Relaxed structures: CsCl

In CsCl, every Cs atom was replaced by K or Rb. Each began in the structure of CsCl, and the atoms and the lattice relaxed within its symmetry.

CsCl (Pm-3m), relaxed in PBEsol (VASP):
{"group": "Pm-3m", "cell": {"a": 4.071}, "sites": [["Cl", "1b", 0.5, 0.5, 0.5], ["Cs", "1a", 0, 0, 0]]}

KCl (Pm-3m), relaxed in PBEsol (VASP):
{"group": "Pm-3m", "cell": {"a": 3.74}, "sites": [["Cl", "1b", 0.5, 0.5, 0.5], ["K", "1a", 0, 0, 0]]}

KCl (Pm-3m), relaxed in PBE+D3(BJ) (CP2K):
{"group": "Pm-3m", "cell": {"a": 3.758}, "sites": [["Cl", "1b", 0.5, 0.5, 0.5], ["K", "1a", 0, 0, 0]]}

RbCl (Pm-3m), relaxed in PBEsol (VASP):
{"group": "Pm-3m", "cell": {"a": 3.887}, "sites": [["Cl", "1b", 0.5, 0.5, 0.5], ["Rb", "1a", 0, 0, 0]]}

RbCl (Pm-3m), relaxed in PBE+D3(BJ) (CP2K):
{"group": "Pm-3m", "cell": {"a": 3.932}, "sites": [["Cl", "1b", 0.5, 0.5, 0.5], ["Rb", "1a", 0, 0, 0]]}

RbCl (Pm-3m), held on the lattice of CsCl, relaxed in PBEsol (VASP):
{"group": "Pm-3m", "cell": {"a": 4.071}, "sites": [["Cl", "1b", 0.5, 0.5, 0.5], ["Rb", "1a", 0, 0, 0]]}

RbCl (Pm-3m), held on the lattice of CsCl, relaxed in PBE (Quantum ESPRESSO):
{"group": "Pm-3m", "cell": {"a": 4.201}, "sites": [["Cl", "1b", 0.5, 0.5, 0.5], ["Rb", "1a", 0, 0, 0]]}

RbCl (Pm-3m), held on the lattice of CsCl, relaxed in PBE+D3(BJ) (CP2K):
{"group": "Pm-3m", "cell": {"a": 4.131}, "sites": [["Cl", "1b", 0.5, 0.5, 0.5], ["Rb", "1a", 0, 0, 0]]}
